Crystal record: Sn4TeS3Se4 (P3m1)

Sn4TeS3Se4 was built from PtSSe (P3m1; itself made from PtSe2 by substitution) by replacing 25% of the S by Te in an ordered pattern, then replacing Pt by Sn.

How was it computed?
We optimised the atoms and lattice with plane-wave PBEsol in GPAW, keeping the symmetry. We then ran SCAN (VASP) on the result.

Computing times, on virtual CPUs of a shared server
Method | k-points | One run
PBEsol (GPAW) | 5×5×6 | 3.5 min on 4 CPUs
SCAN (VASP) | 5×5×6 | not given
One run is the wall time to compute the 12-atom cell from scratch, at fixed geometry with those k-points, plus any analysis of its bands, orbitals and charges, which differs between methods.

The cell's proportions changed by 24% as it relaxed. Spin-orbit coupling is left out of the properties listed below, though the crystal holds Te. The formation energy's elemental references include the S8 molecule. In PBEsol, the conduction edge lies off the points of symmetry and was only roughly located, which at times puts the electron mass 10% or more off.

Where are the atoms?
The crystal is trigonal (P3m1). Its primitive cell in fractional coordinates:
a, b, c = 7.571, 7.571, 6.19 Å; α, β, γ = 90°, 90°, 120°
Te 0 0 0.7006
S 0.5014 0.4986 0.7648
S 0.9972 0.4986 0.7648
S 0.5014 0.0028 0.7648
Se 0.1683 0.8317 0.2534
Se 0.6667 0.3333 0.2572
Se 0.1683 0.3366 0.2534
Se 0.6634 0.8317 0.2534
Sn 0.3375 0.1688 0.9989
Sn 0.8312 0.6625 0.9989
Sn 0.3333 0.6667 0.9909
Sn 0.8312 0.1688 0.9989

What does the calculation predict?
Property | PBEsol | SCAN
Band gap (eV) | 0.46 | 0.74
Formation energy (eV/atom) | −0.344 | n/a
Volume per atom (Å³) | 25.61 | n/a
Harmonic-mean electron mass (m_e) | 0.400 | n/a
Harmonic-mean hole mass (m_e) | 0.58 | n/a

In PBEsol the gap is indirect; the valence edge is mainly Se p, S p and Te p; the conduction edge is mainly Sn s and Se p. The machine-learned potential PET-OMat-S has no result, as it relaxes the parent to another structure.